Crystal record: CdPb4SSe4 (I4/m)

CdPb4SSe4 was derived from MgPb4SSe4 (I4/m; itself made from PbSe by substitution) by replacing Mg by Cd.

VASP relaxed the cell in r2SCAN, with PBE PAW potentials (S, Se, Cd, Pb_d), a 450 eV cutoff, Gaussian smearing of 0.02 eV. That geometry also served for the hybrid HSE06 (VASP). A copy was also relaxed with PBEsol (VASP).

Computing times, on virtual CPUs of a shared Intel Xeon server
Method | k-points | One run
r2SCAN (VASP) | 5×5×5 | not given
r2SCAN (GPAW) | 5×5×5 | 5.3 min on 4 CPUs
PBEsol (VASP) | 5×5×5 | not given
rSCAN (VASP) | 5×5×5 | not given
HSE06 (VASP) | 3×3×3 | not given
One run is the wall time to compute the 10-atom cell from scratch, at fixed geometry with those k-points, plus any analysis of its bands, orbitals and charges, which differs between methods.

Spin-orbit coupling is left out of the properties listed below, though the crystal holds Pb. The formation energy's elemental references include the S8 molecule.

data_CdPb4SSe4
_symmetry_space_group_name_H-M 'I4/m'
_symmetry_Int_Tables_number 87
_cell_length_a 9.513
_cell_length_b 9.513
_cell_length_c 6.126
_cell_angle_alpha 90
_cell_angle_beta 90
_cell_angle_gamma 90
loop_
_atom_site_label
_atom_site_fract_x
_atom_site_fract_y
_atom_site_fract_z
Cd1 0 0 0.5
S1 0 0 0
Se1 0.2186 0.4056 0
Pb1 0.2906 0.097 0

Cd has 2 S at 3.06 and 4 Se at 2.82 Å; Pb has 1 S at 2.91 and 5 Se at 3.01 to 3.20 Å.

Property | r2SCAN | HSE06 | PBEsol
Band gap (eV) | 1.09 | 1.30 | 0.65
Formation energy (eV/atom) | −0.662 | n/a | −0.516
Volume per atom (Å³) | 27.72 | n/a | 26.74
Harmonic-mean hole mass (m_e) | 0.26 | n/a | 0.24

In r2SCAN the gap is indirect; the valence edge is mainly Se p and Pb s; the conduction edge is mainly Cd s and Pb p.

At 0 K, the machine-learned potential PET-MAD-S 1.6 finds it unstable, with imaginary vibration at the zone centre (down to 66i cm⁻¹).